Crystal record: YGa2Si2 (C2/m)

This crystal was derived from YAl2Si2 (C2/m) by replacing Al by Ga.

Method
Structure relaxed by PBEsol in a DFT program. Relaxed separately: r2SCAN.

Computing times, on virtual CPUs of a shared AMD EPYC server
Method | k-points | One run
PBEsol | 10×10×7 | 53 s on 1 CPU
r2SCAN | 10×10×7 | 82 s on 1 CPU
HSE06 | 8×8×6 | 56 s on 4 CPUs
HSE03 | 8×8×6 | 39 s on 4 CPUs
One run is the wall time to compute the 5-atom cell from scratch, at fixed geometry with those k-points, plus any analysis of its bands, orbitals and charges, which differs between methods.

A machine-learned potential finds that this structure, once disturbed, distorts and gains at least 34 meV per atom. The plasma energy is the unscreened one, from the bands' slopes on the Fermi surface, which was sampled on a fine grid of its own, and not on the k-mesh. It is not the plasmon's energy, which is shifted by transitions between bands. Among metals that have been measured, Drude fits to optical data mostly come within 10% of such values for simple and noble metals. They are up to about 40% lower for transition metals and their compounds, and lower still for strongly correlated ones. The mean over directions is a root mean square. The product ρλ of resistivity and mean free path follows from the Fermi surface alone, which was sampled on a fine grid of its own, and not on the k-mesh. It assumes one mean free path λ for all electrons, and gives neither ρ nor λ by itself. The smaller it is, the less resistivity a thin film's or wire's surfaces add. As a guide to real films it is rough: among metals that have been measured, fits to resistivity against thickness match it for some, and are larger for most, at times tenfold. The mean over directions is a harmonic one.

Structure
The crystal is monoclinic, C2/m (No. 12), with a = 5.636 Å, b = 5.708 Å, c = 5.981 Å, β = 106.2°. Its sites are Ga 4h (0, 0.220, 1/2); Si 4i (0.578, 0, 0.201); Y 2a (0, 0, 0).

Properties
Property | PBEsol | r2SCAN
Formation energy (eV/atom) | −0.272 | −0.213
Volume per atom (Å³) | 18.48 | 18.90
Drude plasma energy (mean over directions), in eV | 6.12 | 6.09
Resistivity times mean free path, ρλ (mean over directions), in 10⁻¹⁶ Ω m² | 10.6 | 11.5

It has no band gap in PBEsol. It has none in HSE06 or HSE03 either. The machine-learned potential MACE-MPA-0 has no result, as it relaxes the parent to another structure.

Stability
At 0 K, PBEsol finds it unstable against strain.